Relaxed structures: PbSi3CGe3

In PbSi3CGe3, every Pb atom was replaced by Zr or Hf. Each began in the structure of PbSi3CGe3, and the atoms and the lattice relaxed within its symmetry.

PbSi3CGe3 (Pmm2), relaxed in PBEsol (GPAW):
{"group": "Pmm2", "cell": {"a": 3.889, "b": 7.624, "c": 5.479}, "sites": [["C", "1d", 0.5, 0.5, 0.3087], ["Ge", "1c", 0.5, 0, 0.2371], ["Ge", "2g", 0, 0.2494, 0.7279], ["Pb", "1b", 0, 0.5, 0.0645], ["Si", "1a", 0, 0, 0.9774], ["Si", "2h", 0.5, 0.2826, 0.4782]]}

ZrSi3CGe3 (Pmm2), unstable to distortion according to a learned potential, relaxed in PBEsol (GPAW):
{"group": "Pmm2", "cell": {"a": 3.872, "b": 7.058, "c": 5.695}, "sites": [["C", "1d", 0.5, 0.5, 0.292], ["Ge", "1c", 0.5, 0, 0.2254], ["Ge", "2g", 0, 0.2801, 0.7252], ["Si", "1a", 0, 0, 0.9769], ["Si", "2h", 0.5, 0.2772, 0.472], ["Zr", "1b", 0, 0.5, 0.1113]]}

HfSi3CGe3 (Pmm2), unstable to distortion according to a learned potential, relaxed in PBEsol (GPAW):
{"group": "Pmm2", "cell": {"a": 3.876, "b": 7.182, "c": 5.591}, "sites": [["C", "1d", 0.5, 0.5, 0.2881], ["Ge", "1c", 0.5, 0, 0.228], ["Ge", "2g", 0, 0.2779, 0.7284], ["Hf", "1b", 0, 0.5, 0.1088], ["Si", "1a", 0, 0, 0.9756], ["Si", "2h", 0.5, 0.2793, 0.4713]]}
